Relaxed structures: In3GaTeSe3

One point defect at a time was put into In3GaTeSe3: Ga vacancy; In-on-Te antisite; O interstitial. The perfect cell has 32 atoms. Its lattice was held, and the atoms relaxed.

A neutral Ga vacancy in In3GaTeSe3 (P3m1), 32-atom cell, relaxed in PBE+D3(BJ) (VASP):
{"group": "P3m1", "cell": {"a": 8.09, "c": 16.733}, "sites": [["Ga", "3d", 0.3294, 0.1647, 0.1761], ["In", "1a", 0, 0, 0.6654], ["In", "1a", 0, 0, 0.8338], ["In", "1b", "1/3", "2/3", 0.2705], ["In", "3d", 0.0005, 0.5003, 0.8335], ["In", "3d", 0.0011, 0.5005, 0.6658], ["In", "3d", 0.3289, 0.1644, 0.3332], ["Se", "1a", 0, 0, 0.4131], ["Se", "1b", "1/3", "2/3", 0.5884], ["Se", "1b", "1/3", "2/3", 0.9112], ["Se", "3d", 0.0344, 0.5172, 0.387], ["Se", "3d", 0.3343, 0.1671, 0.9108], ["Se", "3d", 0.3344, 0.1672, 0.5891], ["Te", "1a", 0, 0, 0.0949], ["Te", "3d", 0.0319, 0.5159, 0.1205]]}

A neutral In-on-Te antisite in In3GaTeSe3 (P3m1), 32-atom cell, spin-polarized, relaxed in PBE+D3(BJ) (VASP):
{"group": "P3m1", "cell": {"a": 8.09, "c": 16.733}, "sites": [["Ga", "1c", "2/3", "1/3", 0.1723], ["Ga", "3d", 0.1704, 0.3409, 0.1713], ["In", "1b", "1/3", "2/3", 0.0717], ["In", "1b", "1/3", "2/3", 0.6627], ["In", "1b", "1/3", "2/3", 0.8292], ["In", "1c", "2/3", "1/3", 0.3289], ["In", "3d", 0.1661, 0.3321, 0.3294], ["In", "3d", 0.331, 0.1655, 0.8358], ["In", "3d", 0.3315, 0.1657, 0.6681], ["Se", "1b", "1/3", "2/3", 0.4056], ["Se", "1c", "2/3", "1/3", 0.5935], ["Se", "1c", "2/3", "1/3", 0.9103], ["Se", "3d", 0.1652, 0.3304, 0.59], ["Se", "3d", 0.1705, 0.341, 0.9126], ["Se", "3d", 0.335, 0.1675, 0.4064], ["Te", "3d", 0.3322, 0.1661, 0.095]]}

A neutral O interstitial in In3GaTeSe3 (P3m1), 32-atom cell, relaxed in PBE+D3(BJ) (VASP):
33
Lattice="8.0905 0 0 -4.0452 7.0066 0 0 0 16.7332" pbc="T T T"
Te 4.027 0.122 1.386
Te 2.119 3.427 1.386
Te -1.968 3.535 1.642
Te 4.024 6.995 1.599
Ga 0.174 4.772 2.574
Ga 6.013 1.149 2.842
Ga 2.036 1.176 2.834
Ga 4.001 4.633 2.842
O 0.72 5.087 4.251
In 5.936 1.046 5.442
In 3.874 4.618 5.442
In 1.98 1.143 5.472
In -0.006 4.668 6.105
Se 5.916 3.416 6.743
Se 3.97 6.963 6.696
Se 3.955 0.134 6.972
Se 2.094 3.358 6.972
Se 1.979 1.143 9.825
Se 6.051 1.155 9.785
Se -0.024 4.657 9.817
Se 4.026 4.663 9.785
In 4.029 0 11.069
In 2.014 3.49 11.069
In 6.032 3.483 11.067
In 4.002 6.982 11.083
In 2.018 3.499 13.852
In 6.052 3.494 13.852
In -0.006 7.004 13.852
In 4.013 6.988 13.857
Se 1.997 1.153 15.112
Se 6.055 1.167 15.149
Se -0.012 4.664 15.127
Se 4.038 4.66 15.149
